WPdNi4 (F-43m)

The starting structure is a calculated one from the Alexandria database (agm001181854).

Method
Structure relaxed by r2SCAN in our DFT code. Relaxed separately: the hybrid HSE06 (our DFT code).

Computing times, on virtual CPUs of a shared Intel Xeon server
Method | k-points | One run
r2SCAN (our DFT code) | 10×10×10 | 83 s on 1 CPU
r2SCAN+rVV10 (VASP) | 10×10×10 | not given
mBEEF (VASP) | 10×10×10 | not given
HISS (our DFT code) | 8×8×8 | 91 s on 6 CPUs
HSE06 (our DFT code) | 8×8×8 | 86 s on 6 CPUs
One run is the wall time to compute the 6-atom cell from scratch, at fixed geometry with those k-points, plus any analysis of its bands, orbitals and charges, which differs between methods.

The properties listed below are for a state with no moment on Ni. The plasma energy is the unscreened one, from the bands' slopes on the Fermi surface, which was sampled on a fine grid of its own, and not on the k-mesh. It is not the plasmon's energy, which is shifted by transitions between bands. Among metals that have been measured, Drude fits to optical data mostly come within 10% of such values for simple and noble metals. They are up to about 40% lower for transition metals and their compounds, and lower still for strongly correlated ones. Spin-orbit coupling can matter with W: in tests on metals with 5d elements, it lowered the plasma energy by 5% typically and 17% at most. The resistivity is only the part that phonons cause in a perfect, ordered crystal, by the Boltzmann equation with harmonic phonons and no thermal expansion. In tests, half of 74 compounds measured 1.1 to 2 times r2SCAN's value, or 1.2 to 2.1 times PBEsol's, in part from their defects. A quarter measured more, carbides often several times as much, and a few about a third less than was computed. Spin-orbit coupling is left out, and can matter with W: in tests with Ta, W, Re, Ir and Pt, leaving it out put the resistivity 4 to 36% low. HSE06 tends to make a metal's bands too wide and its moments too large, so a GGA is often nearer to measurement.

Structure
The crystal is cubic (F-43m). Its primitive cell in POSCAR format:
WPdNi4
1.0
0 3.2799 3.2799
3.2799 0 3.2799
3.2799 3.2799 0
Ni Pd W
4 1 1
Direct
0.3748 0.8757 0.3748
0.3748 0.3748 0.8757
0.3748 0.3748 0.3748
0.8757 0.3748 0.3748
0.75 0.75 0.75
0 0 0

Properties
Formation energy (eV/atom): r2SCAN gives −0.031, HSE06 gives 0.103
Volume per atom (Å³): r2SCAN gives 11.76, HSE06 gives 11.69
Resistivity from phonons at 300 K (mean over directions), in μΩ cm: r2SCAN gives 34.3
Drude plasma energy (mean over directions), in eV: r2SCAN gives 2.39

It has no band gap in r2SCAN, and the states at the Fermi level are mainly Ni d. It has none in HISS or HSE06 either.

Stability
At 0 K, r2SCAN finds no imaginary vibration in a supercell of 384 atoms, though the machine-learned potential SevenNet-0 finds it unstable, with imaginary vibration at the zone centre (down to 39i cm⁻¹).